Relaxed structures from a DFT study of C on As's site in AlAs (F-43m)

They can include metastable forms and reference structures, such as a clean host or a free molecule. Learned potentials proposed many of the starting structures, and made any amorphous part.

A periodic cell (Al27As26C, charge -1), relaxed in r2SCAN:
54
Lattice="-8.5181 0 8.5181 0 8.5181 8.5181 -8.5181 8.5181 0" pbc="T T T"
Al -5.684 2.84 2.851
Al -8.528 5.696 2.857
Al -11.339 8.512 2.857
As -7.088 7.152 4.216
As -9.891 9.96 4.22
As -4.262 4.267 4.269
Al -8.522 2.844 5.713
Al -11.359 5.673 5.692
Al -5.695 5.684 5.69
Al -14.19 8.511 5.708
Al -8.528 8.512 5.669
Al -11.362 11.352 5.692
As -9.936 7.095 7.11
As -4.26 7.105 7.106
As -7.102 9.938 7.105
As -9.94 12.785 7.109
As -7.075 4.208 7.162
As -12.831 9.956 7.161
Al -11.337 2.842 8.529
Al -14.192 5.696 8.521
Al -8.521 5.654 8.527
Al -11.378 8.51 8.519
Al -5.682 8.52 8.531
Al -8.519 11.357 8.529
Al -11.362 14.201 8.54
Al -16.794 8.756 8.774
Al -14.436 11.114 8.768
As -7.1 7.097 9.95
C -15.619 9.944 9.946
As -9.945 9.939 9.945
As -12.832 12.726 9.926
As -7.101 12.786 9.947
As -9.888 15.67 9.933
As -9.887 4.209 9.974
As -12.832 7.154 9.96
As -4.258 9.94 9.953
Al -14.443 8.758 11.122
Al -16.801 11.114 11.132
Al -11.36 5.685 11.355
Al -8.518 8.523 11.368
Al -11.379 11.363 11.37
Al -14.196 14.173 11.372
As -12.834 9.924 12.73
As -15.643 12.727 12.735
As -9.942 7.106 12.789
As -7.098 9.94 12.795
As -9.939 12.775 12.789
As -12.778 15.614 12.787
Al -11.361 8.541 14.207
Al -14.197 11.361 14.185
Al -17.026 14.203 14.207
As -12.78 12.772 15.629
As -9.883 9.92 15.683
As -15.631 15.672 15.679

A periodic cell (Al27As26C, charge +1), relaxed in r2SCAN:
54
Lattice="-8.5181 0 8.5181 0 8.5181 8.5181 -8.5181 8.5181 0" pbc="T T T"
Al -11.337 8.493 2.902
Al -5.7 8.552 2.988
Al -8.198 11.027 2.992
Al -3.126 5.976 3.076
As -4.226 4.196 4.212
As -7.161 7.116 4.265
As -9.906 9.869 4.369
Al -5.629 5.694 5.616
Al -11.35 5.677 5.714
Al -14.206 8.53 5.703
Al -8.532 8.461 5.822
Al -11.35 11.346 5.755
Al -5.632 11.374 5.819
Al -8.503 14.191 5.754
As -7.059 4.261 6.936
As -4.254 7.1 7.067
As -9.949 12.793 7.141
As -9.952 7.021 7.229
As -7.08 9.918 7.168
As -12.886 9.987 7.181
Al -8.376 5.586 8.486
Al -2.862 5.7 8.54
Al -11.38 8.573 8.515
Al -2.757 11.213 8.478
Al -8.527 11.354 8.539
Al -5.739 14.208 8.509
Al -8.462 0.355 8.644
Al -6.045 2.777 8.638
Al -5.652 8.485 8.551
C -16.142 10.455 9.605
As -9.248 3.552 9.667
As -12.906 7.218 9.918
As -12.889 12.751 9.889
As -7.118 12.795 9.943
As -9.914 15.725 9.901
As -7.071 7.057 9.965
As -4.217 9.907 9.962
As -9.96 9.953 9.95
Al -8.496 8.53 11.305
Al -5.693 11.334 11.296
Al -11.4 11.414 11.304
Al -8.569 14.236 11.304
Al -14.175 14.169 11.417
As -9.876 7.076 12.746
As -7.086 9.931 12.738
As -9.981 12.825 12.725
As -12.788 10.013 12.792
As -12.779 15.614 12.832
As -15.559 12.74 12.877
Al -11.368 8.478 14.141
Al -8.54 11.378 14.081
As -9.935 9.904 15.458
As -12.698 12.793 15.737
As -15.662 15.731 15.7

A periodic cell (Al64As63C, charge -1), relaxed in r2SCAN:
128
Lattice="-11.3574 0 11.3574 0 11.3574 11.3574 -11.3574 11.3574 0" pbc="T T T"
Al -8.522 5.686 2.835
Al -11.361 8.547 2.842
Al -14.165 11.35 2.845
As -9.918 10.008 4.187
As -12.707 12.797 4.188
As -4.255 4.256 4.256
As -7.101 7.105 4.256
Al -8.532 8.553 5.642
Al -11.363 11.35 5.647
Al -14.16 14.183 5.642
Al -11.358 5.676 5.679
Al -5.679 5.679 5.679
Al -14.195 8.517 5.677
As -7.1 4.256 7.103
As -9.932 7.097 7.099
As -4.259 7.101 7.098
As -12.775 9.939 7.096
As -7.101 9.94 7.092
As -15.616 12.781 7.097
As -9.938 12.776 7.078
As -12.775 15.614 7.093
Al -14.194 5.674 8.521
Al -2.84 5.678 8.517
Al -17.037 8.517 8.519
Al -11.357 8.515 8.519
Al -5.68 8.518 8.519
Al -14.197 11.355 8.519
Al -8.524 11.361 8.507
Al -11.351 14.19 8.508
Al -5.678 14.195 8.518
Al -8.517 17.033 8.517
Al -11.359 2.841 8.554
Al -8.53 5.641 8.554
Al -19.871 11.352 8.551
Al -17.071 14.182 8.553
As -12.771 7.091 9.943
As -7.102 7.093 9.941
As -15.62 9.94 9.942
As -9.934 9.94 9.939
As -4.253 9.941 9.94
As -12.775 12.781 9.939
As -7.101 12.773 9.939
As -15.621 15.614 9.939
As -9.941 15.614 9.939
As -12.775 18.462 9.939
As -9.91 4.186 10.009
As -18.525 12.798 10.009
Al -14.16 2.84 11.356
Al -11.36 5.639 11.355
Al -19.871 8.546 11.353
Al -14.195 8.515 11.357
Al -8.524 8.508 11.363
Al -17.067 11.352 11.354
Al -11.358 11.355 11.356
Al -5.669 11.361 11.363
Al -14.206 14.19 11.362
Al -8.517 14.196 11.356
Al -17.072 16.998 11.369
Al -11.353 17.044 11.361
Al -5.677 17.033 11.356
Al -14.16 19.91 11.371
Al -22.465 11.601 11.607
Al -20.122 13.944 11.605
As -12.704 4.185 12.804
As -15.615 7.096 12.782
As -9.937 7.079 12.776
As -12.775 9.939 12.78
As -7.1 9.939 12.774
As -18.527 10.007 12.796
C -21.294 12.777 12.776
As -15.632 12.777 12.777
As -9.938 12.777 12.777
As -4.241 12.776 12.777
As -18.527 15.544 12.752
As -12.775 15.615 12.773
As -7.1 15.614 12.781
As -15.617 18.455 12.771
As -9.937 18.47 12.776
As -12.706 21.365 12.757
Al -20.124 11.602 13.947
Al -22.467 13.944 13.95
Al -14.16 5.64 14.184
Al -11.351 8.507 14.19
Al -17.071 8.552 14.181
Al -14.205 11.36 14.191
Al -8.517 11.355 14.197
Al -17.069 14.199 14.199
Al -11.358 14.196 14.197
Al -5.669 14.19 14.191
Al -19.872 16.999 14.2
Al -14.197 17.035 14.197
Al -17.037 19.872 14.197
As -18.527 12.753 15.543
As -21.32 15.544 15.545
As -12.773 7.093 15.613
As -15.623 9.94 15.613
As -9.941 9.939 15.614
As -12.775 12.773 15.614
As -7.1 12.78 15.615
As -15.621 15.611 15.612
As -9.934 15.614 15.615
As -18.46 18.449 15.612
As -12.773 18.459 15.612
As -15.614 21.297 15.614
Al -14.195 8.518 17.035
Al -17.073 11.37 16.999
Al -11.352 11.361 17.046
Al -5.68 11.355 17.037
Al -19.872 14.198 17.001
Al -14.196 14.195 17.036
Al -8.523 14.189 17.046
Al -22.702 16.998 16.999
Al -17.037 17.032 17.034
Al -19.875 19.873 17.035
As -12.774 9.94 18.462
As -15.616 12.771 18.455
As -9.937 12.776 18.474
As -18.459 15.611 18.45
As -12.772 15.61 18.461
As -21.3 18.454 18.455
As -15.616 18.454 18.456
As -18.46 21.298 18.46
Al -14.159 11.37 19.912
Al -22.7 19.91 19.911
As -15.61 15.609 21.3
As -18.458 18.457 21.297
As -12.704 12.752 21.368
As -21.315 21.364 21.367

A periodic cell (Al27As26C, charge -1), relaxed in HSE06:
54
Lattice="-8.5181 0 8.5181 0 8.5181 8.5181 -8.5181 8.5181 0" pbc="T T T"
Al -2.843 5.683 2.839
Al -8.531 5.707 2.86
Al -11.332 8.508 2.862
As -7.076 7.158 4.213
As -9.887 9.967 4.216
As -4.267 4.262 4.265
Al -8.526 2.847 5.728
Al -11.357 5.672 5.689
Al -5.693 5.685 5.688
Al -14.188 8.509 5.72
Al -8.532 8.507 5.661
Al -11.359 11.351 5.687
Al -8.511 14.201 5.69
As -9.938 7.098 7.113
As -4.267 7.11 7.114
As -7.1 9.941 7.087
As -9.936 12.778 7.113
As -7.061 4.209 7.165
As -12.83 9.97 7.162
Al -11.325 2.849 8.523
Al -8.528 5.642 8.522
Al -14.189 5.705 8.519
Al -11.387 8.509 8.519
Al -5.691 8.527 8.538
Al -8.513 11.35 8.535
Al -11.359 14.203 8.539
Al -16.792 8.759 8.774
Al -14.436 11.112 8.769
As -7.1 7.078 9.949
C -15.62 9.947 9.947
As -9.959 9.942 9.95
As -4.24 9.94 9.947
As -12.833 12.726 9.91
As -7.101 12.798 9.949
As -9.885 15.677 9.924
As -9.885 4.208 9.988
As -12.835 7.157 9.973
Al -14.444 8.76 11.12
Al -16.8 11.114 11.131
Al -8.511 8.526 11.359
Al -5.687 11.349 11.361
Al -11.395 11.366 11.375
Al -14.19 14.16 11.377
As -12.837 9.908 12.731
As -15.656 12.727 12.734
As -9.936 7.11 12.782
As -7.101 9.942 12.808
As -9.936 12.77 12.786
As -12.782 15.615 12.788
Al -11.36 8.533 14.207
Al -14.191 11.368 14.173
As -12.78 12.774 15.629
As -9.885 9.906 15.686
As -15.645 15.673 15.682

A periodic cell (Al27As26C, net moment 1 μB), relaxed in HSE06:
54
Lattice="-8.5181 0 8.5181 0 8.5181 8.5181 -8.5181 8.5181 0" pbc="T T T"
Al -5.682 2.848 2.852
Al -8.528 5.704 2.857
Al -11.336 8.52 2.861
As -7.082 7.148 4.216
As -9.891 9.963 4.22
As -4.262 4.266 4.27
Al -8.523 2.85 5.718
Al -11.359 5.679 5.691
Al -5.696 5.688 5.693
Al -14.187 8.518 5.714
Al -8.531 8.521 5.666
Al -11.361 11.356 5.689
As -9.936 7.089 7.112
As -4.262 7.101 7.108
As -7.105 9.935 7.1
As -9.94 12.783 7.107
As -7.072 4.199 7.166
As -12.828 9.962 7.16
Al -11.332 2.848 8.525
Al -14.192 5.705 8.521
Al -8.521 5.657 8.528
Al -11.382 8.52 8.518
Al -5.684 8.528 8.531
Al -8.521 11.367 8.529
Al -11.364 14.205 8.542
Al -16.792 8.762 8.777
Al -14.439 11.113 8.772
As -7.1 7.09 9.949
C -15.619 9.944 9.947
As -9.948 9.933 9.945
As -12.835 12.718 9.922
As -7.1 12.783 9.948
As -9.888 15.667 9.929
As -9.884 4.198 9.976
As -12.833 7.149 9.967
As -4.254 9.934 9.953
Al -14.446 8.765 11.12
Al -16.797 11.114 11.127
Al -11.356 5.688 11.353
Al -8.517 8.528 11.367
Al -11.385 11.369 11.372
Al -14.196 14.175 11.371
As -12.837 9.908 12.728
As -15.645 12.717 12.732
As -9.941 7.102 12.788
As -7.097 9.933 12.799
As -9.938 12.767 12.789
As -12.78 15.607 12.786
Al -11.361 8.542 14.207
Al -14.195 11.368 14.181
Al -17.024 14.206 14.203
As -12.779 12.766 15.628
As -9.881 9.904 15.686
As -15.639 15.667 15.68

A periodic cell (Al27As26C, charge +1), relaxed in HSE06:
54
Lattice="-8.5181 0 8.5181 0 8.5181 8.5181 -8.5181 8.5181 0" pbc="T T T"
Al -11.333 8.484 2.896
Al -5.677 8.529 2.991
Al -8.199 11.026 3.002
Al -3.129 5.98 3.087
As -4.222 4.179 4.217
As -7.171 7.122 4.266
As -9.918 9.877 4.361
Al -5.621 5.701 5.606
Al -2.856 8.468 5.615
Al -11.351 5.676 5.711
Al -14.198 8.525 5.714
Al -8.545 8.47 5.818
Al -11.348 11.336 5.771
Al -5.641 11.389 5.812
Al -8.494 14.189 5.767
As -7.041 4.263 6.935
As -4.259 7.103 7.08
As -9.947 12.792 7.149
As -9.955 7.022 7.227
As -7.075 9.918 7.16
As -12.901 10 7.192
Al -8.379 5.579 8.477
Al -2.861 5.699 8.546
Al -11.378 8.585 8.503
Al -2.749 11.215 8.469
Al -8.521 11.349 8.536
Al -5.752 14.21 8.495
Al -6.049 2.776 8.648
Al -5.656 8.49 8.565
Al -8.46 0.36 8.654
C -16.137 10.452 9.623
As -9.244 3.547 9.664
As -12.895 7.208 9.898
As -9.963 9.96 9.95
As -12.892 12.748 9.873
As -7.121 12.798 9.943
As -9.912 15.731 9.886
As -7.075 7.042 9.964
As -4.204 9.914 9.96
Al -8.492 8.534 11.298
Al -5.699 11.327 11.294
Al -11.408 11.42 11.299
Al -8.575 14.243 11.298
Al -14.164 14.162 11.412
As -9.858 7.073 12.75
As -9.979 12.822 12.722
As -7.087 9.926 12.752
As -12.793 10.02 12.794
As -12.779 15.614 12.83
As -15.568 12.752 12.866
Al -8.542 11.38 14.092
As -9.934 9.886 15.457
As -12.699 12.795 15.738
As -15.675 15.749 15.705

A periodic cell (Al27As26C, charge -1), relaxed in DD-RSH-CAM:
54
Lattice="-8.5181 0 8.5181 0 8.5181 8.5181 -8.5181 8.5181 0" pbc="T T T"
Al -2.843 5.683 2.839
Al -8.531 5.707 2.86
Al -11.332 8.507 2.863
As -7.075 7.159 4.212
As -9.886 9.969 4.215
As -4.267 4.262 4.265
Al -8.526 2.847 5.728
Al -11.357 5.672 5.689
Al -5.693 5.685 5.688
Al -14.188 8.509 5.721
Al -8.532 8.507 5.661
Al -11.359 11.351 5.687
Al -8.511 14.201 5.689
As -9.938 7.098 7.113
As -4.267 7.11 7.114
As -7.1 9.942 7.087
As -9.936 12.779 7.113
As -7.059 4.208 7.166
As -12.83 9.972 7.162
Al -11.324 2.849 8.523
Al -8.528 5.641 8.522
Al -14.189 5.705 8.519
Al -11.388 8.509 8.519
Al -5.691 8.527 8.538
Al -8.513 11.349 8.535
Al -11.359 14.203 8.539
Al -16.791 8.759 8.775
Al -14.437 11.11 8.77
As -7.1 7.078 9.949
C -15.62 9.947 9.947
As -9.959 9.943 9.95
As -4.24 9.94 9.947
As -12.834 12.726 9.909
As -7.101 12.799 9.949
As -9.884 15.678 9.923
As -9.885 4.207 9.989
As -12.836 7.158 9.973
Al -14.445 8.761 11.119
Al -16.799 11.113 11.13
Al -8.51 8.526 11.359
Al -5.687 11.349 11.361
Al -11.395 11.366 11.375
Al -14.19 14.159 11.377
As -12.837 9.907 12.73
As -15.658 12.727 12.733
As -9.936 7.11 12.782
As -7.101 9.942 12.808
As -9.936 12.77 12.786
As -12.782 15.616 12.788
Al -11.36 8.533 14.207
Al -14.191 11.368 14.172
As -12.78 12.774 15.629
As -9.884 9.905 15.686
As -15.646 15.674 15.683

A periodic cell (Al27As26C, net moment 1 μB), relaxed in DD-RSH-CAM:
54
Lattice="-8.5181 0 8.5181 0 8.5181 8.5181 -8.5181 8.5181 0" pbc="T T T"
Al -5.682 2.847 2.852
Al -8.528 5.704 2.857
Al -11.336 8.52 2.861
As -7.082 7.149 4.215
As -9.89 9.964 4.219
As -4.262 4.266 4.27
Al -8.523 2.849 5.719
Al -11.359 5.679 5.691
Al -5.696 5.688 5.693
Al -14.186 8.518 5.714
Al -8.531 8.521 5.665
Al -11.361 11.356 5.689
As -9.936 7.089 7.112
As -4.262 7.102 7.108
As -7.105 9.935 7.1
As -9.94 12.783 7.107
As -7.071 4.199 7.167
As -12.829 9.964 7.16
Al -11.332 2.848 8.526
Al -14.192 5.705 8.521
Al -8.521 5.657 8.528
Al -11.382 8.52 8.518
Al -5.684 8.529 8.531
Al -8.521 11.366 8.529
Al -11.364 14.205 8.541
Al -16.791 8.763 8.778
Al -14.44 11.112 8.773
As -7.1 7.09 9.949
C -15.619 9.943 9.947
As -9.949 9.934 9.945
As -12.836 12.717 9.921
As -7.1 12.784 9.948
As -9.887 15.667 9.928
As -9.883 4.197 9.977
As -12.833 7.15 9.967
As -4.253 9.934 9.953
Al -14.447 8.766 11.119
Al -16.796 11.112 11.126
Al -11.356 5.688 11.354
Al -8.517 8.528 11.367
Al -11.385 11.369 11.372
Al -14.196 14.175 11.371
As -12.838 9.907 12.727
As -15.646 12.717 12.731
As -9.941 7.102 12.788
As -7.097 9.933 12.799
As -9.938 12.767 12.789
As -12.78 15.607 12.786
Al -11.361 8.542 14.207
Al -14.195 11.368 14.18
Al -17.024 14.206 14.203
As -12.78 12.766 15.629
As -9.881 9.903 15.686
As -15.639 15.668 15.68

A periodic cell (Al27As26C, charge +1), relaxed in DD-RSH-CAM:
54
Lattice="-8.5181 0 8.5181 0 8.5181 8.5181 -8.5181 8.5181 0" pbc="T T T"
Al -11.333 8.485 2.897
Al -5.679 8.531 2.987
Al -8.198 11.024 3.002
Al -3.122 5.973 3.078
As -4.219 4.177 4.215
As -7.171 7.123 4.266
As -9.918 9.877 4.361
Al -5.619 5.7 5.603
Al -2.855 8.466 5.613
Al -11.351 5.676 5.711
Al -14.198 8.525 5.714
Al -8.546 8.47 5.819
Al -11.349 11.336 5.771
Al -5.64 11.39 5.813
Al -8.494 14.189 5.768
As -7.042 4.264 6.937
As -4.259 7.104 7.08
As -9.947 12.792 7.15
As -9.956 7.022 7.228
As -7.075 9.918 7.16
As -12.902 10.001 7.194
Al -8.383 5.579 8.48
Al -2.862 5.699 8.546
Al -11.378 8.585 8.504
Al -2.75 11.22 8.472
Al -8.521 11.349 8.536
Al -5.752 14.21 8.495
Al -6.05 2.775 8.65
Al -5.656 8.49 8.565
Al -8.46 0.36 8.656
C -16.136 10.449 9.624
As -9.244 3.546 9.664
As -12.894 7.208 9.896
As -9.963 9.96 9.95
As -12.893 12.748 9.872
As -7.122 12.798 9.943
As -9.912 15.732 9.885
As -7.075 7.042 9.965
As -4.204 9.915 9.961
Al -8.493 8.533 11.297
Al -5.699 11.327 11.294
Al -11.409 11.419 11.299
Al -8.575 14.243 11.298
Al -14.165 14.162 11.412
As -9.856 7.071 12.748
As -9.98 12.822 12.722
As -7.087 9.926 12.753
As -12.794 10.021 12.794
As -12.779 15.614 12.83
As -15.569 12.752 12.866
Al -8.542 11.381 14.092
As -9.935 9.887 15.459
As -12.699 12.797 15.738
As -15.676 15.751 15.706
